Relaxed structures: MgCdZn2O4

The Mg and Zn atoms of MgCdZn2O4 were arranged in different patterns on the sites that they share. All patterns used one cell of 16 atoms with 6 of these sites, and the atoms and the lattice relaxed.

MgCdZn2O4 (P4/mmm), relaxed in LDA (VASP):
{"group": "P4/mmm", "cell": {"a": 3.083, "c": 8.663}, "sites": [["Cd", "1c", 0.5, 0.5, 0], ["Mg", "1d", 0.5, 0.5, 0.5], ["O", "1a", 0, 0, 0], ["O", "1b", 0, 0, 0.5], ["O", "2h", 0.5, 0.5, 0.2669], ["Zn", "2g", 0, 0, 0.261]]}

MgCdZn2O4 (I4/mmm), unstable to distortion according to a learned potential, relaxed in LDA (VASP):
{"group": "I4/mmm", "cell": {"a": 4.381, "c": 17.242}, "sites": [["Cd", "4c", 0, 0.5, 0], ["Mg", "4e", 0, 0, 0.1311], ["O", "2a", 0, 0, 0], ["O", "2b", 0, 0, 0.5], ["O", "4e", 0, 0, 0.2497], ["O", "8g", 0, 0.5, 0.1332], ["Zn", "4d", 0, 0.5, 0.25], ["Zn", "4e", 0, 0, 0.3678]]}

MgCdZn2O4 (P4mm), relaxed in LDA (VASP):
{"group": "P4mm", "cell": {"a": 3.09, "c": 8.663}, "sites": [["Cd", "1a", 0, 0, 0.2528], ["Mg", "1b", 0.5, 0.5, 0.9884], ["O", "1a", 0, 0, 0.5168], ["O", "1a", 0, 0, 0.9831], ["O", "1b", 0.5, 0.5, 0.2397], ["O", "1b", 0.5, 0.5, 0.7499], ["Zn", "1a", 0, 0, 0.7522], ["Zn", "1b", 0.5, 0.5, 0.517]]}
